Relaxed structures: InGaAs2

Biaxial strain was applied to InGaAs2 in the (001) plane. Positive strain is tensile. The atoms and the rest of the lattice relaxed, so that the only stress is the imposed one.

InGaAs2 (P-4m2), -0.8% biaxial strain in the (001) plane, relaxed in r2SCAN (VASP):
{"group": "P-4m2", "cell": {"a": 4.121, "c": 5.963}, "sites": [["As", "2g", 0, 0.5, 0.2301], ["Ga", "1a", 0, 0, 0], ["In", "1c", 0.5, 0.5, 0.5]]}

InGaAs2 (P-4m2), -0.8% biaxial strain in the (001) plane, relaxed in PBEsol (VASP):
{"group": "P-4m2", "cell": {"a": 4.115, "c": 5.95}, "sites": [["As", "2g", 0, 0.5, 0.2302], ["Ga", "1a", 0, 0, 0], ["In", "1c", 0.5, 0.5, 0.5]]}

InGaAs2 (P-4m2), -0.8% biaxial strain in the (001) plane, relaxed in LDA (CP2K):
{"group": "P-4m2", "cell": {"a": 4.086, "c": 5.908}, "sites": [["As", "2g", 0, 0.5, 0.2303], ["Ga", "1a", 0, 0, 0], ["In", "1c", 0.5, 0.5, 0.5]]}

InGaAs2 (P-4m2), +0.8% biaxial strain in the (001) plane, relaxed in r2SCAN (VASP):
{"group": "P-4m2", "cell": {"a": 4.188, "c": 5.872}, "sites": [["As", "2g", 0, 0.5, 0.2302], ["Ga", "1a", 0, 0, 0], ["In", "1c", 0.5, 0.5, 0.5]]}

InGaAs2 (P-4m2), +0.8% biaxial strain in the (001) plane, relaxed in PBEsol (VASP):
{"group": "P-4m2", "cell": {"a": 4.181, "c": 5.855}, "sites": [["As", "2g", 0, 0.5, 0.2303], ["Ga", "1a", 0, 0, 0], ["In", "1c", 0.5, 0.5, 0.5]]}

InGaAs2 (P-4m2), +0.8% biaxial strain in the (001) plane, relaxed in LDA (CP2K):
{"group": "P-4m2", "cell": {"a": 4.151, "c": 5.814}, "sites": [["As", "2g", 0, 0.5, 0.2303], ["Ga", "1a", 0, 0, 0], ["In", "1c", 0.5, 0.5, 0.5]]}

InGaAs2 (P-4m2), +1.6% biaxial strain in the (001) plane, relaxed in r2SCAN (VASP):
{"group": "P-4m2", "cell": {"a": 4.221, "c": 5.827}, "sites": [["As", "2g", 0, 0.5, 0.2302], ["Ga", "1a", 0, 0, 0], ["In", "1c", 0.5, 0.5, 0.5]]}

InGaAs2 (P-4m2), +1.6% biaxial strain in the (001) plane, relaxed in PBEsol (VASP):
{"group": "P-4m2", "cell": {"a": 4.214, "c": 5.806}, "sites": [["As", "2g", 0, 0.5, 0.2303], ["Ga", "1a", 0, 0, 0], ["In", "1c", 0.5, 0.5, 0.5]]}

InGaAs2 (P-4m2), +1.6% biaxial strain in the (001) plane, relaxed in LDA (CP2K):
{"group": "P-4m2", "cell": {"a": 4.184, "c": 5.765}, "sites": [["As", "2g", 0, 0.5, 0.2303], ["Ga", "1a", 0, 0, 0], ["In", "1c", 0.5, 0.5, 0.5]]}

InGaAs2 (P-4m2), +1.6% biaxial strain in the (001) plane, other dimensions held, relaxed in r2SCAN (VASP):
{"group": "P-4m2", "cell": {"a": 4.221, "c": 5.918}, "sites": [["As", "2g", 0, 0.5, 0.2305], ["Ga", "1a", 0, 0, 0], ["In", "1c", 0.5, 0.5, 0.5]]}

InGaAs2 (P-4m2), +1.6% biaxial strain in the (001) plane, other dimensions held, relaxed in PBEsol (VASP):
{"group": "P-4m2", "cell": {"a": 4.214, "c": 5.904}, "sites": [["As", "2g", 0, 0.5, 0.2306], ["Ga", "1a", 0, 0, 0], ["In", "1c", 0.5, 0.5, 0.5]]}

InGaAs2 (P-4m2), +1.6% biaxial strain in the (001) plane, other dimensions held, relaxed in LDA (CP2K):
{"group": "P-4m2", "cell": {"a": 4.184, "c": 5.862}, "sites": [["As", "2g", 0, 0.5, 0.2307], ["Ga", "1a", 0, 0, 0], ["In", "1c", 0.5, 0.5, 0.5]]}
